Relaxed structures: BaAu8Cu4

One point defect at a time was put into BaAu8Cu4: Au-on-Cu antisite; Au vacancy (14-fold site). The perfect cell has 26 atoms. Its lattice was held, and the atoms relaxed.

BaAu8Cu4 (C2/m), relaxed in r2SCAN:
{"group": "C2/m", "cell": {"a": 10.647, "b": 9.206, "c": 5.348, "beta": 120.15}, "sites": [["Au", "4g", 0, 0.3443, 0], ["Au", "4h", 0, 0.2266, 0.5], ["Au", "4i", 0.1557, 0.5, 0.6559], ["Au", "4i", 0.2267, 0, 0.7269], ["Ba", "2a", 0, 0, 0], ["Cu", "4e", 0.25, 0.25, 0], ["Cu", "4f", 0.25, 0.25, 0.5]]}

BaAu8Cu4 (C2/m), relaxed in r2SCAN+D4:
{"group": "C2/m", "cell": {"a": 10.603, "b": 9.169, "c": 5.325, "beta": 120.14}, "sites": [["Au", "4g", 0, 0.3446, 0], ["Au", "4h", 0, 0.2258, 0.5], ["Au", "4i", 0.1554, 0.5, 0.6552], ["Au", "4i", 0.2259, 0, 0.7257], ["Ba", "2a", 0, 0, 0], ["Cu", "4e", 0.25, 0.25, 0], ["Cu", "4f", 0.25, 0.25, 0.5]]}

A neutral Au-on-Cu antisite in BaAu8Cu4 (C2/m), 26-atom cell, relaxed in r2SCAN:
26
Lattice="4.6031 -4.6031 2.6739 4.6031 4.6031 -2.6739 4.6031 4.6031 8.0217" pbc="T T T"
Au 4.67 2.481 -0.051
Ba 0.034 0.016 0.021
Au 6.675 4.547 0.049
Au 2.302 2.302 1.337
Cu 6.905 2.302 1.337
Au 4.556 -1.413 2.604
Au 7.134 0.056 2.625
Au 4.651 1.413 2.744
Au 9.139 2.122 2.725
Au 7.746 4.632 2.691
Cu 6.887 2.32 4.033
Cu 6.905 6.905 4.011
Cu 11.466 2.285 4.063
Ba 9.172 -0.016 5.327
Au 9.216 6.03 5.312
Au 5.985 0.086 5.386
Au 4.584 2.573 5.358
Au 9.196 3.176 5.383
Au 6.678 4.61 5.35
Cu 6.947 6.921 6.633
Cu 6.905 2.302 6.685
Au 7.131 -0.007 8.019
Au 9.226 2.03 8.011
Au 7.824 4.517 7.983
Au 10.667 4.574 8.004
Cu 6.923 2.283 9.336

A neutral Au-on-Cu antisite in BaAu8Cu4 (C2/m), 26-atom cell, relaxed in PBEsol:
26
Lattice="4.5575 -4.5575 2.6428 4.5575 4.5575 -2.6428 4.5575 4.5575 7.9284" pbc="T T T"
Au 4.619 2.471 -0.052
Ba 0.029 0.013 0.016
Au 6.598 4.506 0.047
Au 2.279 2.279 1.321
Cu 6.836 2.279 1.321
Au 4.514 -1.393 2.585
Au 7.075 0.052 2.596
Au 4.601 1.393 2.7
Au 9.054 2.086 2.695
Au 7.682 4.58 2.661
Cu 6.82 2.296 3.986
Cu 11.356 2.262 4.016
Cu 6.836 6.836 3.964
Au 9.124 5.961 5.249
Ba 9.086 -0.013 5.27
Au 5.923 0.074 5.315
Au 4.541 2.55 5.293
Au 9.106 3.154 5.323
Au 6.606 4.563 5.29
Cu 6.836 2.279 6.607
Cu 6.874 6.853 6.555
Au 7.067 -0.006 7.924
Au 9.131 2.008 7.921
Au 7.749 4.483 7.899
Au 10.548 4.535 7.911
Cu 6.852 2.262 9.228

A neutral Au-on-Cu antisite in BaAu8Cu4 (C2/m), 26-atom cell, relaxed in r2SCAN+D4:
26
Lattice="4.5846 -4.5846 2.6623 4.5846 4.5846 -2.6623 4.5846 4.5846 7.987" pbc="T T T"
Au 4.649 2.479 -0.052
Ba 0.033 0.016 0.019
Au 6.64 4.53 0.049
Au 2.292 2.292 1.331
Cu 6.877 2.292 1.331
Au 4.536 -1.407 2.596
Au 7.114 0.054 2.613
Au 4.633 1.407 2.728
Au 9.104 2.105 2.714
Au 7.717 4.611 2.68
Cu 6.86 2.31 4.016
Cu 11.421 2.275 4.047
Cu 6.877 6.877 3.993
Ba 9.136 -0.016 5.306
Au 4.566 2.566 5.334
Au 6.646 4.591 5.327
Au 9.179 6.005 5.289
Au 5.961 0.083 5.361
Au 9.159 3.165 5.36
Cu 6.918 6.894 6.602
Cu 6.877 2.292 6.656
Au 7.107 -0.006 7.984
Au 9.188 2.018 7.977
Au 7.793 4.502 7.951
Au 10.621 4.559 7.97
Cu 6.894 2.275 9.296

A neutral Au vacancy (14-fold site) in BaAu8Cu4 (C2/m), 26-atom cell, relaxed in r2SCAN:
25
Lattice="4.6031 -4.6031 2.6739 4.6031 4.6031 -2.6739 4.6031 4.6031 8.0217" pbc="T T T"
Cu 6.887 2.235 -1.273
Ba 0.123 0 0
Au 5.905 0 0
Au 4.531 2.492 -0.002
Au 6.725 4.605 -0.043
Cu 6.899 2.306 1.32
Au 4.59 -1.435 2.636
Au 4.608 1.434 2.637
Au 7.127 0.012 2.653
Au 9.218 2.075 2.671
Ba 4.63 4.603 2.674
Au 7.802 4.603 2.674
Cu 6.907 -2.243 4.047
Cu 2.318 2.298 4.013
Cu 6.921 2.305 4.009
Cu 6.899 6.9 4.027
Au 6.043 0 5.348
Au 4.615 2.528 5.351
Au 9.211 3.17 5.385
Au 6.725 4.601 5.391
Au 9.193 6.038 5.386
Cu 6.907 2.243 6.648
Au 7.127 -0.012 8.043
Au 9.134 2.111 8.024
Cu 11.49 2.369 9.295

A neutral Au vacancy (14-fold site) in BaAu8Cu4 (C2/m), 26-atom cell, relaxed in PBEsol:
25
Lattice="4.5575 -4.5575 2.6428 4.5575 4.5575 -2.6428 4.5575 4.5575 7.9284" pbc="T T T"
Cu 6.824 2.22 -1.268
Ba 0.101 0 0
Au 5.803 0 0
Au 4.501 2.494 -0.004
Au 6.647 4.561 -0.041
Cu 6.831 2.285 1.307
Au 4.548 -1.41 2.613
Au 7.062 0.013 2.619
Au 4.563 1.41 2.611
Au 9.129 2.046 2.639
Ba 4.585 4.558 2.643
Au 7.736 4.558 2.643
Cu 6.844 -2.229 3.99
Cu 2.296 2.274 3.965
Cu 6.854 2.283 3.963
Cu 6.831 6.83 3.979
Au 5.978 0 5.286
Au 4.571 2.512 5.29
Au 9.121 3.147 5.317
Au 6.647 4.554 5.327
Au 9.105 5.967 5.316
Cu 6.844 2.229 6.581
Au 9.059 2.063 7.933
Au 7.062 -0.013 7.952
Cu 11.381 2.337 9.197

A neutral Au vacancy (14-fold site) in BaAu8Cu4 (C2/m), 26-atom cell, relaxed in r2SCAN+D4:
25
Lattice="4.5846 -4.5846 2.6623 4.5846 4.5846 -2.6623 4.5846 4.5846 7.987" pbc="T T T"
Cu 6.86 2.231 -1.274
Ba 0.117 0 0
Au 5.866 0 0
Au 4.516 2.49 -0.002
Au 6.693 4.587 -0.049
Cu 6.872 2.298 1.314
Au 4.572 -1.427 2.626
Au 7.104 0.013 2.64
Au 4.59 1.426 2.627
Au 9.182 2.062 2.66
Ba 4.612 4.585 2.662
Au 7.771 4.585 2.662
Cu 6.88 -2.24 4.023
Cu 2.309 2.288 3.995
Cu 6.894 2.297 3.992
Cu 6.872 6.871 4.011
Au 6.019 0 5.325
Au 4.597 2.523 5.327
Au 9.175 3.158 5.36
Au 6.693 4.583 5.374
Au 9.157 6.011 5.361
Cu 6.88 2.24 6.626
Au 7.104 -0.013 8.009
Au 9.101 2.095 7.989
Cu 11.445 2.354 9.261
